Relaxed structures: FeGa3

Films of FeGa3 with (001) faces were cut to different thicknesses. Each has the bulk's composition, and bare surfaces. The in-plane lattice was held at the bulk's, and all atoms relaxed.

The (001) surface of FeGa3 (P42/mnm), 6.6 Å film, relaxed in PBE (VASP) (doubtful):
16
Lattice="6.2664 0 0 0 6.2664 0 0 0 19.411" pbc="T T F"
Ga 4.228 2.038 6.588
Ga 2.038 4.228 6.588
Ga 3.133 0 7.846
Ga 0 3.133 7.846
Fe 2.31 2.31 8.166
Fe 3.957 3.957 8.166
Ga 1.03 1.03 9.632
Ga 5.237 5.237 9.632
Ga 4.163 2.103 9.779
Ga 2.103 4.163 9.779
Fe 5.443 0.823 11.245
Fe 0.823 5.443 11.245
Ga 3.133 0 11.565
Ga 0 3.133 11.565
Ga 1.095 1.095 12.823
Ga 5.172 5.172 12.823

The (001) surface of FeGa3 (P42/mnm), 9.9 Å film, relaxed in PBE (VASP) (doubtful):
24
Lattice="6.2664 0 0 0 6.2664 0 0 0 22.7014" pbc="T T F"
Ga 4.19 2.076 6.52
Ga 2.076 4.19 6.52
Ga 3.133 0 7.872
Ga 0 3.133 7.872
Fe 2.285 2.285 8.165
Fe 3.981 3.981 8.165
Ga 4.205 2.062 9.639
Ga 2.062 4.205 9.639
Ga 0.982 0.982 9.708
Ga 5.285 5.285 9.708
Ga 3.133 0 11.351
Fe 5.325 0.942 11.351
Ga 0 3.133 11.351
Fe 0.942 5.325 11.351
Ga 0.982 0.982 12.994
Ga 5.285 5.285 12.994
Ga 4.205 2.062 13.063
Ga 2.062 4.205 13.063
Fe 2.285 2.285 14.537
Fe 3.981 3.981 14.537
Ga 3.133 0 14.829
Ga 0 3.133 14.829
Ga 4.19 2.076 16.181
Ga 2.076 4.19 16.181

The (001) surface of FeGa3 (P42/mnm), 13.2 Å film, relaxed in PBE (VASP) (doubtful):
32
Lattice="6.2664 0 0 0 6.2664 0 0 0 25.9918" pbc="T T F"
Ga 4.175 2.091 6.512
Ga 2.091 4.175 6.512
Ga 3.133 0 7.881
Ga 0 3.133 7.881
Fe 2.273 2.273 8.161
Fe 3.994 3.994 8.161
Ga 4.192 2.075 9.644
Ga 2.075 4.192 9.644
Ga 0.97 0.97 9.71
Ga 5.296 5.296 9.71
Ga 3.133 0 11.338
Ga 0 3.133 11.338
Fe 5.306 0.96 11.364
Fe 0.96 5.306 11.364
Ga 0.992 0.992 12.904
Ga 5.274 5.274 12.904
Ga 4.125 2.141 13.088
Ga 2.141 4.125 13.088
Fe 2.173 2.173 14.628
Fe 4.094 4.094 14.628
Ga 3.133 0 14.654
Ga 0 3.133 14.654
Ga 1.058 1.058 16.347
Ga 4.103 2.163 16.282
Ga 2.163 4.103 16.282
Ga 5.208 5.208 16.347
Fe 5.406 0.86 17.831
Fe 0.86 5.406 17.831
Ga 3.133 0 18.111
Ga 0 3.133 18.111
Ga 1.042 1.042 19.479
Ga 5.225 5.225 19.479

The (001) surface of FeGa3 (P42/mnm), 16.5 Å film, relaxed in PBE (VASP) (doubtful):
40
Lattice="6.2664 0 0 0 6.2664 0 0 0 29.2822" pbc="T T F"
Ga 4.171 2.095 6.522
Ga 2.095 4.171 6.522
Ga 3.133 0 7.874
Ga 0 3.133 7.874
Fe 2.254 2.254 8.146
Fe 4.012 4.012 8.146
Ga 4.181 2.085 9.632
Ga 2.085 4.181 9.632
Ga 0.965 0.965 9.714
Ga 5.302 5.302 9.714
Ga 3.133 0 11.329
Ga 0 3.133 11.329
Fe 5.298 0.969 11.36
Fe 0.969 5.298 11.36
Ga 0.985 0.985 12.908
Ga 5.282 5.282 12.908
Ga 4.118 2.149 13.085
Ga 2.149 4.118 13.085
Ga 3.133 0 14.641
Fe 2.161 2.161 14.641
Ga 0 3.133 14.641
Fe 4.106 4.106 14.641
Ga 4.118 2.149 16.198
Ga 2.149 4.118 16.198
Ga 0.985 0.985 16.374
Ga 5.282 5.282 16.374
Fe 5.298 0.969 17.922
Fe 0.969 5.298 17.922
Ga 3.133 0 17.953
Ga 0 3.133 17.953
Ga 0.965 0.965 19.568
Ga 4.181 2.085 19.65
Ga 2.085 4.181 19.65
Ga 5.302 5.302 19.568
Fe 2.254 2.254 21.136
Fe 4.012 4.012 21.136
Ga 3.133 0 21.408
Ga 0 3.133 21.408
Ga 4.171 2.095 22.76
Ga 2.095 4.171 22.76
